Relaxed structures: Sc2Y3AlN6

One point defect at a time was put into Sc2Y3AlN6: N vacancy (next to 4 Sc and 2 Y); Y vacancy (site 1 of 2). The perfect cell has 24 atoms. Its lattice was held, and the atoms relaxed.

A neutral N vacancy (next to 4 Sc and 2 Y) in Sc2Y3AlN6 (P2/m), 24-atom cell, relaxed in PBE (VASP):
{"group": "C2/m", "cell": {"a": 11.464, "b": 6.582, "c": 9.842, "beta": 124.9}, "sites": [["Al", "4i", 0.2315, 0.5, 0.983], ["N", "2c", 0, 0, 0.5], ["N", "4f", 0.25, 0.25, 0.5], ["N", "4i", 0.0078, 0, 0.1783], ["N", "4i", 0.0112, 0.5, 0.8325], ["N", "8j", 0.2433, 0.2515, 0.8485], ["Sc", "8j", 0.0024, 0.2363, 0.6787], ["Y", "4g", 0, 0.2483, 0], ["Y", "4i", 0.2442, 0.5, 0.6682], ["Y", "4i", 0.2472, 0, 0.6687]]}

A neutral Y vacancy (site 1 of 2) in Sc2Y3AlN6 (P2/m), 24-atom cell, spin-polarized, relaxed in PBE (VASP):
23
Lattice="0 -6.5822 0 5.732 -3.2911 -0.0357 -0.0504 3.2911 8.0723" pbc="T T T"
Y 2.822 -4.962 0.074
Y 2.822 -1.62 0.074
N 0.709 -4.892 1.094
N 0.709 -1.69 1.094
N 4.077 -6.582 1.249
N 3.872 -3.291 1.382
Sc 4.853 -8.258 2.601
Sc 4.853 -4.906 2.601
Y 1.889 -3.291 2.705
N 5.703 -6.582 3.962
N 2.836 -4.832 4.119
N 5.658 -3.291 4.065
N 2.836 -1.75 4.119
Y 3.774 -6.582 5.303
Sc 0.935 -1.612 5.355
Sc 0.935 1.612 5.355
Y 3.835 -3.291 5.452
N 1.796 0 6.669
N 4.87 -4.959 6.805
N 1.737 -3.291 6.75
N 4.87 -1.623 6.805
Al 5.668 -3.291 8.036
Al 0.006 -3.291 8.07
